Computed properties of Pd2Cu3Ga8 (Cmmm)

The starting structure is a calculated one from the Alexandria database (agm005621713).

How was it computed?
Structure relaxed by r2SCAN in our DFT code. Relaxed separately: PBEsol (our DFT code) and the machine-learned potential PET-OMat-S.

Computing times, on virtual CPUs of a shared AMD EPYC server
Method | k-points | One run
r2SCAN (our DFT code) | 4×4×7 | 92 s on 1 CPU
r2SCAN (GPAW) | 4×4×7 | not given
PBEsol (our DFT code) | 4×4×7 | 65 s on 1 CPU
r2SCAN+SOC (our DFT code) | 4×4×7 | 2.2 min on 2 CPUs
HSE06 (our DFT code) | 4×4×7 | 2.9 min on 6 CPUs
PET-OMat-S | n/a | under 1 s on 1 CPU
One run is the wall time to compute the 13-atom cell from scratch, at fixed geometry with those k-points, plus any analysis of its bands, orbitals and charges, which differs between methods.

The density of states is a broadened average over interpolated bands, and can be 20% or more from the value at the Fermi level itself.

Where are the atoms?
The crystal is orthorhombic (Cmmm). Its primitive cell in POSCAR format:
Pd2Cu3Ga8
1.0
7.5689 0 -0.0954
-3.1056 0 6.9031
0 -3.9405 0
Cu Ga Pd
3 8 2
Direct
0 0 0
0.2274 0.2274 0.5
0.7726 0.7726 0.5
0.1132 0.3704 0
0.8868 0.6296 0
0.3704 0.1132 0
0.6296 0.8868 0
0.1394 0.8606 0.5
0.8606 0.1394 0.5
0.3968 0.6032 0.5
0.6032 0.3968 0.5
0.268 0.732 0
0.732 0.268 0

What is known of its stability?
At 0 K, PBEsol finds no imaginary vibration at the zone centre.

What does the calculation predict?
Property | Method and value
Formation energy (eV/atom) | r2SCAN gives −0.231, PBEsol gives −0.249, PET-OMat-S gives −0.226
Volume per atom (Å³) | r2SCAN gives 15.75, PBEsol gives 15.62, PET-OMat-S gives 16.51
Bulk modulus (GPa) | PBEsol gives 101, PET-OMat-S gives 82
Density of states within 0.4 eV of E_F (states/eV per atom) | r2SCAN gives 0.29, PBEsol gives 0.31
Shear modulus (GPa) | PBEsol gives 29, PET-OMat-S gives 12
Debye temperature from elasticity (K) | PBEsol gives 259, PET-OMat-S gives 172
Highest phonon at Γ (cm⁻¹) | PBEsol gives 236, PET-OMat-S gives 213

It has no band gap in r2SCAN. It has none in HSE06 either.